Orthorhombic Li2Sr2AsP from first principles

This crystal was derived from LiSrAs (Pnma) by replacing 50% of the As by P in an ordered pattern.

Method
The geometry is from PBEsol (VASP, 520 eV cutoff) under symmetry constraints. Single-point runs followed with G0W0@HSE06 (VASP). Values from the machine-learned potential PET-OMAD-S follow a separate relaxation.

Computing times, on virtual CPUs of a shared Intel Xeon server
Method | k-points | One run
PBEsol (VASP) | 3×5×3 | not given
r2SCAN (GPAW) | 3×5×3 | 3.1 min on 2 CPUs
mTASK (VASP) | 3×5×3 | not given
B3LYP (VASP) | 2×3×2 | not given
HSE06 (VASP) | 2×3×2 | not given
G0W0@HSE06 (VASP) | 2×3×2 | not given
evGW@r2SCAN (VASP) | 2×3×2 | not given
PET-OMAD-S | n/a | under 1 s on 1 CPU
One run is the wall time to compute the 12-atom cell from scratch, at fixed geometry with those k-points, plus any analysis of its bands, orbitals and charges, which differs between methods.

The G0W0@HSE06 gap is rough, as its basis and k-mesh aren't fully converged. The formation energy's elemental references include orthorhombic P.

Structure
Orthorhombic, Pmc21 (No. 26), with a = 4.425 Å, b = 7.925 Å, c = 7.464 Å
Li 2b (1/2, 0.324, 0.350), 2a (0, 0.183, 0.654)
P 2b (1/2, 0.652, 0.222)
As 2a (0, 0.155, 0.278)
Sr 2b (1/2, 0.050, 0.990), 2a (0, 0.454, 0.006)

Stability
At 0 K, PBEsol finds no imaginary vibration at the zone centre. Its PBEsol energy of mixing from LiSrAs and LiSrP in the Pnma structure is +3 meV/atom.

Properties
Property | Method and value
Band gap (eV) | PBEsol gives 1.04, G0W0@HSE06 gives 2.18
Formation energy (eV/atom) | PBEsol gives −1.021, PET-OMAD-S gives −1.025
Volume per atom (Å³) | PBEsol gives 21.81, PET-OMAD-S gives 21.74
Bulk modulus (GPa) | PBEsol gives 44, PET-OMAD-S gives 41
Harmonic-mean electron mass (m_e) | PBEsol gives 0.474
Harmonic-mean hole mass (m_e) | PBEsol gives 0.34

In PBEsol the gap is direct; the valence edge is mainly As p and P p; the conduction edge is mainly Sr d. evGW@r2SCAN tends to overestimate gaps. The self-consistent evGW@r2SCAN in the program VASP gives a band gap of 2.17 eV.